Relaxed structures: Sr2CaAg3

Films of Sr2CaAg3 with (10-10) faces were cut to different thicknesses. Each has the bulk's composition, and bare surfaces. Indices refer to the conventional cell of the ordered crystal (P-3m1). On the cubic axes of the simpler crystal in which Ca and Sr aren't told apart, (10-10) is of the type {211}. The in-plane lattice was held at the bulk's, and all atoms relaxed.

Sr2CaAg3 (P-3m1), relaxed in PBEsol:
{"group": "P-3m1", "cell": {"a": 5.347, "c": 13.064}, "sites": [["Ag", "2c", 0, 0, 0.2552], ["Ag", "2d", "1/3", "2/3", 0.417], ["Ag", "2d", "1/3", "2/3", 0.9101], ["Ca", "2d", "1/3", "2/3", 0.6644], ["Sr", "1a", 0, 0, 0], ["Sr", "1b", 0, 0, 0.5], ["Sr", "2d", "1/3", "2/3", 0.1703]]}

The (10-10) surface of Sr2CaAg3 (P-3m1), 4.6 Å film, relaxed in r2SCAN:
12
Lattice="5.4227 0 0 0 13.2544 0 0 0 16.0877" pbc="T T F"
Sr 0 2.582 6.169
Ca 0 9.108 6.533
Ag 0 5.747 6.888
Ag 0 12.113 7.106
Sr 2.711 0 8.044
Sr 2.711 6.627 8.044
Ag 2.711 9.99 8.015
Ag 2.711 3.265 8.073
Ag 0 1.142 8.981
Ag 0 7.508 9.2
Ca 0 4.146 9.555
Sr 0 10.673 9.918

The (10-10) surface of Sr2CaAg3 (P-3m1), 4.6 Å film, relaxed in PBEsol:
12
Lattice="5.3465 0 0 0 13.0649 0 0 0 16.0877" pbc="T T F"
Sr 0 2.508 6.202
Ca 0 8.955 6.546
Ag 0 5.622 6.91
Ag 0 11.926 7.105
Sr 2.673 0 8.044
Sr 2.673 6.532 8.044
Ag 2.673 9.842 8.015
Ag 2.673 3.223 8.073
Ag 0 1.139 8.983
Ag 0 7.443 9.177
Ca 0 4.11 9.542
Sr 0 10.557 9.886

The (10-10) surface of Sr2CaAg3 (P-3m1), 9.3 Å film, relaxed in r2SCAN:
24
Lattice="5.4227 0 0 0 13.2544 0 0 0 20.7193" pbc="T T F"
Sr 0 2.876 6.066
Ag 0 12.507 6.496
Ca 0 9.334 6.584
Ag 0 6.098 6.828
Sr 2.711 13.174 7.556
Ag 2.711 3.194 8.061
Sr 2.711 6.574 8.116
Ag 2.711 9.849 8.236
Ag 0 1.377 8.848
Ag 0 8.015 9.4
Ca 0 4.398 9.574
Sr 0 11.339 9.744
Sr 2.711 1.916 10.976
Ca 2.711 8.856 11.145
Ag 2.711 5.24 11.32
Ag 2.711 11.878 11.871
Ag 0 3.405 12.483
Sr 0 6.681 12.604
Ag 0 10.061 12.658
Sr 0 0.08 13.163
Ag 2.711 7.156 13.891
Ca 2.711 3.92 14.135
Ag 2.711 0.747 14.223
Sr 2.711 10.378 14.654

The (10-10) surface of Sr2CaAg3 (P-3m1), 9.3 Å film, relaxed in PBEsol:
24
Lattice="5.3465 0 0 0 13.0649 0 0 0 20.7193" pbc="T T F"
Sr 0 2.815 6.135
Ca 0 9.193 6.622
Ag 0 12.329 6.568
Ag 0 5.997 6.852
Sr 2.673 13.007 7.639
Ag 2.673 3.166 8.112
Sr 2.673 6.492 8.139
Ag 2.673 9.711 8.276
Ag 0 1.379 8.896
Ag 0 7.911 9.405
Ca 0 4.365 9.575
Sr 0 11.174 9.737
Sr 2.673 1.891 10.982
Ca 2.673 8.7 11.145
Ag 2.673 5.154 11.314
Ag 2.673 11.685 11.823
Ag 0 3.354 12.443
Sr 0 6.573 12.581
Ag 0 9.899 12.607
Sr 0 0.058 13.08
Ag 2.673 7.068 13.868
Ca 2.673 3.872 14.097
Ag 2.673 0.736 14.152
Sr 2.673 10.25 14.585

The (10-10) surface of Sr2CaAg3 (P-3m1), 13.9 Å film, relaxed in r2SCAN:
36
Lattice="5.4227 0 0 0 13.2544 0 0 0 25.3509" pbc="T T F"
Sr 0 2.644 6.284
Ca 0 9.147 6.506
Ag 0 12.357 6.665
Ag 0 5.897 6.817
Sr 2.711 13.184 7.892
Sr 2.711 6.561 7.985
Ag 2.711 3.257 8.156
Ag 2.711 9.816 8.163
Ag 0 1.247 9.275
Ag 0 7.733 9.408
Ca 0 4.421 9.634
Sr 0 11.025 9.627
Sr 2.711 2.189 11.127
Ag 2.711 5.472 11.088
Ca 2.711 8.775 11.135
Ag 2.711 12.009 11.071
Sr 0 0 12.675
Ag 0 3.377 12.672
Sr 0 6.627 12.675
Ag 0 9.878 12.679
Ca 2.711 4.479 14.216
Sr 2.711 11.066 14.224
Ag 2.711 1.246 14.28
Ag 2.711 7.782 14.263
Sr 0 2.23 15.724
Ca 0 8.833 15.717
Ag 0 5.522 15.942
Ag 0 12.007 16.076
Ag 2.711 3.438 17.187
Ag 2.711 9.997 17.195
Sr 2.711 6.693 17.366
Sr 2.711 0.071 17.459
Ag 0 7.357 18.533
Ag 0 0.897 18.686
Ca 0 4.107 18.844
Sr 0 10.61 19.067

The (10-10) surface of Sr2CaAg3 (P-3m1), 13.9 Å film, relaxed in PBEsol:
36
Lattice="5.3465 0 0 0 13.0649 0 0 0 25.3509" pbc="T T F"
Sr 0 2.587 6.367
Ca 0 9.007 6.592
Ag 0 12.173 6.748
Ag 0 5.788 6.895
Sr 2.673 6.485 8.045
Sr 2.673 13.012 7.962
Ag 2.673 3.231 8.219
Ag 2.673 9.7 8.223
Ag 0 1.239 9.314
Ag 0 7.631 9.454
Ca 0 4.366 9.668
Sr 0 10.884 9.66
Sr 2.673 2.154 11.146
Ag 2.673 5.395 11.107
Ag 2.673 11.84 11.096
Ca 2.673 8.654 11.153
Sr 0 0 12.675
Ag 0 3.325 12.677
Sr 0 6.532 12.675
Ag 0 9.74 12.674
Ca 2.673 4.411 14.198
Ag 2.673 7.67 14.244
Sr 2.673 10.911 14.205
Ag 2.673 1.225 14.255
Sr 0 2.181 15.69
Ca 0 8.699 15.683
Ag 0 5.434 15.896
Ag 0 11.826 16.037
Ag 2.673 3.365 17.128
Ag 2.673 9.834 17.132
Sr 2.673 6.58 17.306
Sr 2.673 0.053 17.389
Ag 0 7.277 18.456
Ag 0 0.892 18.603
Ca 0 4.058 18.758
Sr 0 10.477 18.984
